Relaxed structures: PtCu3Al6

A uniaxial stress strained PtCu3Al6 along [001]. Positive strain is tensile. Indices refer to the conventional cell of the ordered crystal (Pm). On the hexagonal axes of the simpler crystal in which Cu and Pt aren't told apart, [001] is of the type <10-10>. The atoms and the rest of the lattice relaxed, so that the only stress is the imposed one.

PtCu3Al6 (Pm), -2% uniaxial strain along [001], relaxed in PBEsol (VASP):
{"group": "Pm", "cell": {"a": 5.038, "b": 4.185, "c": 7.024, "beta": 90.75}, "sites": [["Al", "1a", 0.3569, 0, 0.3321], ["Al", "1a", 0.6468, 0, 0.6703], ["Al", "1a", 0.9976, 0, 0.9954], ["Al", "1b", 0.0086, 0.5, 0.5047], ["Al", "1b", 0.3502, 0.5, 0.8278], ["Al", "1b", 0.6477, 0.5, 0.1701], ["Cu", "1a", 0.1559, 0, 0.6628], ["Cu", "1a", 0.845, 0, 0.341], ["Cu", "1b", 0.8367, 0.5, 0.8312], ["Pt", "1b", 0.1547, 0.5, 0.1646]]}

PtCu3Al6 (Pm), -1% uniaxial strain along [001], relaxed in PBEsol (VASP):
{"group": "Pm", "cell": {"a": 5.028, "b": 4.169, "c": 7.095, "beta": 90.57}, "sites": [["Al", "1a", 0.3564, 0, 0.3336], ["Al", "1a", 0.6465, 0, 0.669], ["Al", "1a", 0.9983, 0, 0.9954], ["Al", "1b", 0.0093, 0.5, 0.5043], ["Al", "1b", 0.3505, 0.5, 0.8293], ["Al", "1b", 0.6473, 0.5, 0.1686], ["Cu", "1a", 0.1552, 0, 0.6639], ["Cu", "1a", 0.8447, 0, 0.3404], ["Cu", "1b", 0.838, 0.5, 0.8302], ["Pt", "1b", 0.1538, 0.5, 0.1652]]}

PtCu3Al6 (Pm), +1% uniaxial strain along [001], relaxed in PBEsol (VASP):
{"group": "Pm", "cell": {"a": 5.011, "b": 4.134, "c": 7.239, "beta": 90.05}, "sites": [["Al", "1a", 0.3555, 0, 0.3366], ["Al", "1a", 0.6459, 0, 0.666], ["Al", "1a", 0.9994, 0, 0.9958], ["Al", "1b", 0.0099, 0.5, 0.5037], ["Al", "1b", 0.3514, 0.5, 0.8327], ["Al", "1b", 0.6467, 0.5, 0.1652], ["Cu", "1a", 0.1538, 0, 0.6666], ["Cu", "1a", 0.8438, 0, 0.3388], ["Cu", "1b", 0.8408, 0.5, 0.8276], ["Pt", "1b", 0.1527, 0.5, 0.1672]]}

PtCu3Al6 (Pm), +2% uniaxial strain along [001], relaxed in PBEsol (VASP):
{"group": "Pm", "cell": {"a": 5.003, "b": 4.115, "c": 7.31, "beta": 90.25}, "sites": [["Al", "1a", 0.3551, 0, 0.6621], ["Al", "1a", 0.6455, 0, 0.3357], ["Al", "1a", 0, 0, 0.004], ["Al", "1b", 0.0099, 0.5, 0.4966], ["Al", "1b", 0.352, 0.5, 0.1656], ["Al", "1b", 0.6465, 0.5, 0.8366], ["Cu", "1a", 0.1532, 0, 0.3318], ["Cu", "1a", 0.8433, 0, 0.6621], ["Cu", "1b", 0.8421, 0.5, 0.1738], ["Pt", "1b", 0.1523, 0.5, 0.8316]]}

PtCu3Al6 (Pm), +2% uniaxial strain along [001], other dimensions held, relaxed in PBEsol (VASP):
{"group": "Pm", "cell": {"a": 5.02, "b": 4.152, "c": 7.31, "beta": 90.34}, "sites": [["Al", "1a", 0.0012, 0, 0.9959], ["Al", "1a", 0.3549, 0, 0.3369], ["Al", "1a", 0.6455, 0, 0.6652], ["Al", "1b", 0.0108, 0.5, 0.5032], ["Al", "1b", 0.3515, 0.5, 0.8338], ["Al", "1b", 0.6463, 0.5, 0.1649], ["Cu", "1a", 0.1531, 0, 0.667], ["Cu", "1a", 0.8436, 0, 0.3388], ["Cu", "1b", 0.8414, 0.5, 0.8268], ["Pt", "1b", 0.1518, 0.5, 0.1675]]}
